Computed properties of NbCoSe2 (P-4m2)

This crystal was modelled from VCoSe2 (P-4m2) by replacing V by Nb.

r2SCAN+rVV10: meta-GGA DFT (our DFT code), gave the structure
HSE06: hybrid DFT (our DFT code), at the r2SCAN+rVV10 geometry
rVV10: plane-wave DFT (our DFT code), relaxed for itself

Computing times, on virtual CPUs of a shared AMD EPYC server
Method | k-points | One run
r2SCAN+rVV10 (our DFT code) | 9×9×6 | 94 s on 1 CPU
rVV10 (our DFT code) | 9×9×6 | 48 s on 1 CPU
r2SCAN+SOC (VASP) | 9×9×6 | not given
r2SCAN (VASP) | 9×9×6 | not given
MS-PBEl (VASP) | 9×9×6 | not given
HISS (our DFT code) | 5×5×3 | 1.7 min on 1 CPU
HSE06 (our DFT code) | 7×7×5 | 85 s on 4 CPUs
HSE06 (VASP) | 8×8×6 | not given
PBEsol+DMFT (w2dynamics) | 12×12×8 | not given
One run is the wall time to compute the 4-atom cell from scratch, at fixed geometry with those k-points, plus any analysis of its bands, orbitals and charges, which differs between methods. HSE06 (VASP) takes its exact exchange from every second k-point along each axis. DMFT's k-points and times are for primitive cells, which can have fewer atoms, and one run covers its bands and all the iterations of its loop.

r2SCAN+rVV10 tends to overstate a metal's moments. HSE06 tends to make a metal's bands too wide and its moments too large, so a GGA is often nearer to measurement. The density of states is a broadened average over interpolated bands, and can be 20% or more from the value at the Fermi level itself. Bulk NbCoSe2 was computed with parallel spins. At its relaxed geometry under rVV10, the lower of two antiparallel starts ends within 15 meV per magnetic atom, so the true order is left open. That test may not hold for r2SCAN+rVV10, which finds much larger moments.

The crystal is tetragonal (P-4m2). Its primitive cell in JSON:
{"lattice_angstrom": [[3.7649, 0.0, 0.0], [0.0, 3.7649, 0.0], [0.0, 0.0, 5.986]], "species": ["Nb", "Co", "Se", "Se"], "fractional": [[0.5, 0.5, 0.0], [0.0, 0.0, 0.0], [0.0, 0.5, 0.2774], [0.5, 0.0, 0.7226]]}

Property | r2SCAN+rVV10 | HSE06 | rVV10
Formation energy (eV/atom) | −0.494 | n/a | −0.397
Spin moment per atom (μB) | 0.15 | 0.20 | 0.10
Volume per atom (Å³) | 21.21 | n/a | 21.57
Bulk modulus (GPa) | 38 | n/a | 40
Density of states at E_F (states/eV per atom) | 0.52 | 0.30 | 0.74
Shear modulus (GPa) | 22 | n/a | 18

It has no band gap in r2SCAN+rVV10, and the states at the Fermi level are mainly Nb d and Co d. It has none in HSE06 either. Local-orbital PBEsol in the program CP2K has no result, as it didn't converge within the allowed steps. Dynamical mean-field theory (PBEsol+DMFT in w2dynamics; U = 7.3 eV and J = 0.88 eV on Co d; U = 3 eV and J = 0.48 eV on Nb d; a static U of 3 eV on Se p) describes the paramagnet at 600 K. Such results depend on U and J, and some true Mott insulators stay metals. The paramagnet is a Fermi liquid. It has a mass enhancement of 1.5 and no large unscreened d moment.

At 0 K, rVV10 finds no imaginary vibration at the zone centre.